Relaxed structures: Y2Sc3AlN6

In Y2Sc3AlN6, one Sc atom in 12 (site 2 of 3) was replaced by Mg or Zr. All runs used one cell of 48 atoms, in which the atoms and the lattice relaxed.

Y2Sc3AlN6 (C2), relaxed in r2SCAN+SOC:
{"group": "C2", "cell": {"a": 5.631, "b": 9.747, "c": 5.605, "beta": 109.25}, "sites": [["Al", "2b", 0, 0.5168, 0.5], ["N", "4c", 0.2286, 0.6556, 0.7426], ["N", "4c", 0.2335, 0.8374, 0.2474], ["N", "4c", 0.2442, 0.4988, 0.257], ["Sc", "2a", 0, 0.6651, 0], ["Sc", "2a", 0, 0.9949, 0], ["Sc", "2b", 0, 0.8372, 0.5], ["Y", "2a", 0, 0.3336, 0], ["Y", "2b", 0, 0.1689, 0.5]]}

Mg substituting for Sc (site 2 of 3) in Y2Sc3AlN6 (C2), 1 in 12, relaxed in r2SCAN:
48
Lattice="4.7056 -4.867 -5.3037 -4.7056 -4.867 5.3037 -6.5738 4.867 -5.2912" pbc="T T T"
Sc -2.821 -1.572 -7.937
N -4.719 -1.394 -6.76
N -2.012 -3.321 -6.653
N -1.911 -0.017 -6.607
N -4.794 1.554 -6.646
Mg -3.754 -3.351 -5.294
Sc 1.886 -3.303 -5.301
Y -6.552 -1.644 -5.276
Y -0.956 -1.644 -5.313
Sc -3.754 -0.03 -5.294
Sc -6.576 1.603 -5.266
N 2.904 -4.869 -4.049
N -5.597 -0.017 -3.982
N -2.886 -4.9 -3.874
N 0.107 -3.379 -3.893
N -5.496 -3.321 -3.935
N -2.714 1.554 -3.942
N -5.685 3.327 -3.943
N -2.789 -1.394 -3.829
Al -4.61 -4.706 -2.763
Al -1.817 0.123 -2.823
Sc -1.887 -6.495 -2.653
Y -7.505 -3.239 -2.655
Sc -4.687 -1.573 -2.652
Y -1.881 -3.224 -2.649
Sc 0.953 -1.628 -2.644
Y -4.709 1.628 -2.63
Al 0.883 -4.744 -2.474
Al -7.604 0.161 -2.522
N -1.041 -8.246 -1.404
N -3.873 -3.353 -1.379
N -9.327 -0.033 -1.411
N -3.658 -6.475 -1.288
N -0.888 -4.867 -1.33
N -0.815 -1.634 -1.278
N -6.529 -1.54 -1.342
N -3.838 -0.002 -1.249
Sc -2.82 -4.944 0.003
Sc -5.637 -3.264 -0.019
Y -8.46 -1.615 0.009
Y -2.82 -1.623 0.003
Sc -5.632 -0.055 0.021
Sc -0.008 -0.055 -0.015
N -1.981 -6.475 1.295
N -4.752 -4.867 1.336
N -4.824 -1.634 1.284
N -1.767 -3.353 1.385
Y -3.759 -3.224 2.655

Mg substituting for Sc (site 2 of 3) in Y2Sc3AlN6 (C2), 1 in 12, relaxed in PBEsol:
48
Lattice="4.661 -4.8374 -5.2602 -4.661 -4.8374 5.2602 -6.5269 4.8374 -5.2616" pbc="T T T"
Sc -2.806 -1.583 -7.881
N -4.668 -1.406 -6.702
N -1.987 -3.303 -6.616
N -1.879 -0.016 -6.572
N -4.759 1.547 -6.606
Mg -3.73 -3.313 -5.261
Sc 1.864 -3.265 -5.261
Y -6.506 -1.636 -5.258
Y -0.954 -1.636 -5.265
Sc -3.73 -0.027 -5.261
N 2.825 -4.835 -3.981
N -5.581 -0.016 -3.951
N -2.841 -4.88 -3.859
N -5.473 -3.303 -3.907
N 0.096 -3.339 -3.893
N -2.701 1.547 -3.916
N -5.652 3.309 -3.925
N -2.792 -1.406 -3.82
Al -4.611 -4.722 -2.697
Al -1.856 0.093 -2.726
Sc -1.873 -6.444 -2.635
Y -7.444 -3.216 -2.639
Y -1.872 -3.214 -2.638
Sc -4.654 -1.583 -2.642
Sc 0.94 -1.606 -2.625
Al -7.51 0.116 -2.566
Y -4.676 1.621 -2.623
Al 0.923 -4.744 -2.535
N -1.029 -8.176 -1.368
N -3.839 -3.32 -1.361
N -9.28 -0.042 -1.403
N -3.644 -6.415 -1.299
N -0.899 -4.833 -1.315
N -0.83 -1.599 -1.287
N -6.468 -1.529 -1.337
N -3.758 0.003 -1.28
Sc -2.797 -4.894 0
Sc -5.59 -3.248 -0.003
Sc -0.004 -3.248 0.003
Y -8.391 -1.603 -0.001
Y -2.797 -1.621 0
Sc -5.589 -0.045 0.006
Sc -0.004 -0.045 -0.007
N -1.95 -6.415 1.299
N -4.695 -4.833 1.315
N -4.764 -1.599 1.287
N -1.755 -3.32 1.36
Y -3.722 -3.214 2.638

Mg substituting for Sc (site 2 of 3) in Y2Sc3AlN6 (C2), 1 in 12, relaxed in r2SCAN+SOC:
48
Lattice="4.7042 -4.8677 -5.3043 -4.7042 -4.8677 5.3043 -6.5726 4.8677 -5.2925" pbc="T T T"
Sc -2.821 -1.572 -7.938
N -4.719 -1.394 -6.761
N -2.012 -3.321 -6.655
N -1.911 -0.017 -6.609
N -4.793 1.554 -6.648
Mg -3.753 -3.352 -5.295
Sc 1.885 -3.304 -5.301
Y -6.551 -1.644 -5.277
Y -0.956 -1.644 -5.314
Sc -3.753 -0.03 -5.295
Sc -6.576 1.603 -5.267
N 2.903 -4.87 -4.049
N -5.596 -0.017 -3.982
N -2.885 -4.901 -3.876
N 0.107 -3.379 -3.894
N -5.495 -3.321 -3.936
N -2.713 1.554 -3.943
N -5.683 3.328 -3.943
N -2.788 -1.394 -3.83
Al -4.609 -4.706 -2.764
Al -1.817 0.123 -2.825
Sc -1.887 -6.496 -2.654
Y -7.503 -3.239 -2.656
Sc -4.686 -1.572 -2.652
Y -1.881 -3.225 -2.65
Sc 0.953 -1.628 -2.645
Y -4.708 1.629 -2.63
Al 0.882 -4.744 -2.474
Al -7.602 0.161 -2.523
N -1.041 -8.247 -1.405
N -3.872 -3.354 -1.38
N -9.326 -0.033 -1.411
N -3.657 -6.476 -1.288
N -0.887 -4.868 -1.331
N -0.815 -1.635 -1.278
N -6.528 -1.54 -1.343
N -3.837 -0.003 -1.249
Sc -2.819 -4.945 0.003
Sc -5.636 -3.265 -0.019
Y -8.458 -1.615 0.009
Y -2.819 -1.623 0.003
Sc -5.631 -0.055 0.021
Sc -0.008 -0.055 -0.015
N -1.981 -6.476 1.294
N -4.751 -4.868 1.336
N -4.823 -1.635 1.284
N -1.766 -3.354 1.386
Y -3.758 -3.225 2.656

Zr substituting for Sc (site 2 of 3) in Y2Sc3AlN6 (C2), 1 in 12, relaxed in r2SCAN:
48
Lattice="4.6979 -4.8681 -5.2886 -4.6979 -4.8681 5.2886 -6.5928 4.8681 -5.3026" pbc="T T T"
Sc -2.829 -1.612 -7.956
N -2.001 -3.363 -6.675
N -1.827 -0.009 -6.657
N -4.823 1.508 -6.667
N -4.6 -1.637 -6.572
Zr -3.77 -3.291 -5.299
Sc 1.875 -3.263 -5.292
Y -0.933 -1.622 -5.28
Sc -3.77 -0.058 -5.299
Sc -6.595 4.813 -5.294
N -2.804 -4.866 -4.017
N -2.941 -1.637 -4.026
N -5.738 3.298 -3.97
N 2.729 -4.87 -3.912
N -5.539 -3.363 -3.923
N 0.113 -3.323 -3.938
N -5.713 -0.009 -3.941
N -2.718 1.508 -3.931
Al -7.447 0.108 -2.768
Sc -1.877 -6.443 -2.657
Al 0.945 -4.685 -2.715
Y -7.538 -3.225 -2.653
Y -4.7 1.644 -2.656
Y -1.883 -3.23 -2.644
Sc -4.711 -1.612 -2.642
Sc 0.929 -1.575 -2.639
Al -1.892 0.183 -2.58
Al -4.792 -4.76 -2.542
N -1.061 -8.191 -1.357
N -3.714 -6.39 -1.354
N -0.903 -4.872 -1.363
N -3.882 -3.348 -1.366
N -3.676 -0.002 -1.384
N -6.5 -1.57 -1.34
N -0.874 -1.553 -1.329
N -9.434 0.002 -1.293
Y -0.015 -6.49 -0.016
Sc -2.823 -4.899 -0.004
Sc -5.646 -3.266 0.008
Sc 0.001 -3.266 -0.015
Y -8.468 -1.649 -0.011
Y -2.823 -1.628 -0.004
Sc -5.644 -0.055 -0.016
N -1.931 -6.39 1.347
N -4.772 -1.553 1.322
N -4.742 -4.872 1.356
N -1.764 -3.348 1.359
Y -3.762 -3.23 2.637

Zr substituting for Sc (site 2 of 3) in Y2Sc3AlN6 (C2), 1 in 12, relaxed in PBEsol:
48
Lattice="4.6657 -4.8337 -5.2542 -4.6657 -4.8337 5.2542 -6.5454 4.8337 -5.2661" pbc="T T T"
Sc -2.806 -1.594 -7.903
N -1.98 -3.324 -6.615
N -1.827 -0.006 -6.604
N -4.787 1.507 -6.616
N -4.578 -1.607 -6.542
Zr -3.743 -3.254 -5.263
Sc 1.863 -3.243 -5.257
Y -0.924 -1.614 -5.253
Sc -3.743 -0.042 -5.263
N -2.814 -4.829 -3.967
N -2.908 -1.607 -3.985
N 2.743 -4.839 -3.907
N -5.505 -3.324 -3.911
N 0.106 -3.3 -3.913
N -5.659 -0.006 -3.922
N -2.698 1.507 -3.91
N -5.687 3.286 -3.936
Al 0.913 -4.699 -2.674
Al -7.428 0.081 -2.704
Sc -1.866 -6.413 -2.634
Al -4.723 -4.753 -2.568
Y -7.487 -3.208 -2.636
Y -1.869 -3.206 -2.624
Sc -4.68 -1.594 -2.623
Sc 0.926 -1.58 -2.626
Al -1.853 0.135 -2.587
Y -4.664 1.625 -2.637
N -3.849 -3.316 -1.354
N -3.683 -0.005 -1.353
N -1.046 -8.134 -1.347
N -3.679 -6.355 -1.342
N -0.896 -4.837 -1.349
N -6.464 -1.547 -1.336
N -0.871 -1.529 -1.333
N -9.337 0.005 -1.305
Y -0.016 -6.448 -0.007
Sc -2.803 -4.86 -0.003
Sc -5.608 -3.245 -0.003
Sc 0.002 -3.245 -0.003
Y -8.408 -1.639 -0.009
Y -2.803 -1.622 -0.003
Sc -5.596 -0.042 -0.011
Sc -0.01 -0.042 0.005
N -1.926 -6.355 1.336
N -4.71 -4.837 1.343
N -1.757 -3.316 1.348
N -4.734 -1.529 1.328
Y -3.737 -3.206 2.618

Zr substituting for Sc (site 2 of 3) in Y2Sc3AlN6 (C2), 1 in 12, relaxed in r2SCAN+SOC:
48
Lattice="4.6973 -4.8678 -5.288 -4.6973 -4.8678 5.288 -6.5924 4.8678 -5.3023" pbc="T T T"
Sc -2.829 -1.611 -7.955
N -2.001 -3.364 -6.675
N -1.827 -0.01 -6.657
N -4.823 1.507 -6.667
N -4.6 -1.637 -6.572
Zr -3.77 -3.29 -5.299
Sc 1.875 -3.264 -5.292
Y -0.933 -1.622 -5.28
Sc -3.77 -0.057 -5.299
Sc -6.594 4.813 -5.294
N -2.803 -4.866 -4.017
N -2.94 -1.637 -4.026
N -5.738 3.297 -3.969
N 2.729 -4.869 -3.912
N -5.539 -3.364 -3.922
N 0.113 -3.323 -3.938
N -5.713 -0.01 -3.94
N -2.717 1.507 -3.931
Al -7.445 0.109 -2.768
Sc -1.876 -6.443 -2.657
Al 0.943 -4.684 -2.713
Y -7.538 -3.224 -2.653
Y -4.699 1.644 -2.656
Y -1.883 -3.229 -2.644
Sc -4.711 -1.611 -2.642
Sc 0.929 -1.575 -2.638
Al -1.89 0.184 -2.582
Al -4.793 -4.759 -2.541
N -1.06 -8.191 -1.357
N -3.713 -6.39 -1.354
N -0.902 -4.872 -1.364
N -3.881 -3.348 -1.366
N -3.676 -0.001 -1.383
N -6.5 -1.57 -1.34
N -0.873 -1.555 -1.328
N -9.434 0.002 -1.293
Y -0.015 -6.49 -0.016
Sc -2.822 -4.899 -0.004
Sc -5.646 -3.265 0.008
Sc 0.001 -3.265 -0.015
Y -8.467 -1.648 -0.011
Y -2.822 -1.628 -0.004
Sc -5.643 -0.055 -0.016
N -1.932 -6.39 1.347
N -4.772 -1.555 1.321
N -4.743 -4.872 1.357
N -1.764 -3.348 1.359
Y -3.761 -3.229 2.636
